Computed properties of TaMnB4 (Pmmm)

TaMnB4 was derived from NbMnB4 (Pmmm; itself made from MoB2 by substitution) by replacing Nb by Ta.

PBEsol: plane-wave DFT (VASP), gave the structure
PET-OMat-S: machine-learned potential, relaxed for itself
r2SCAN: meta-GGA DFT (our DFT code), at the PBEsol geometry
PBE: plane-wave DFT (our DFT code), relaxed for itself

Computing times, on virtual CPUs of a shared Intel Xeon (Granite Rapids) server
Method | k-points | One run
PBEsol (VASP) | 11×11×3 | not given
PBE (our DFT code) | 11×11×3 | 4.7 min on 1 CPU
r2SCAN (our DFT code) | 11×11×3 | 3.4 min on 2 CPUs
PET-OMat-S | n/a | under 1 s on 1 CPU
One run is the wall time to compute the 12-atom cell from scratch, at fixed geometry with those k-points, plus any analysis of its bands, orbitals and charges, which differs between methods.

The density of states is a broadened average over interpolated bands, and can be 20% or more from the value at the Fermi level itself. The formation energy's elemental references include antiferromagnetic fcc Mn. Bulk TaMnB4 was computed with one antiparallel order, which can lower its symmetry. At its relaxed geometry under PBEsol, the parallel order ends about 40 meV per magnetic atom higher, and no other order was tried.

Formation energy (eV/atom): PBEsol gives −0.477, PET-OMat-S gives −0.440, PBE gives −0.443
Volume per atom (Å³): PBEsol gives 8.37, PET-OMat-S gives 8.60, PBE gives 8.59
Bulk modulus (GPa): PET-OMat-S gives 262
Density of states within 0.4 eV of E_F (states/eV per atom): PBEsol gives 0.39, r2SCAN gives 0.30, PBE gives 0.40

It has no band gap in PBEsol.

At 0 K, PET-OMat-S finds no imaginary vibration in a supercell of 48 atoms.

Orthorhombic, Pmmm (No. 47), with a = 3.044 Å, b = 3.173 Å, c = 5.198 Å
B 2t (1/2, 1/2, 0.161), 2r (0, 1/2, 0.326)
Mn 1a (0, 0, 0)
Ta 1d (1/2, 0, 1/2)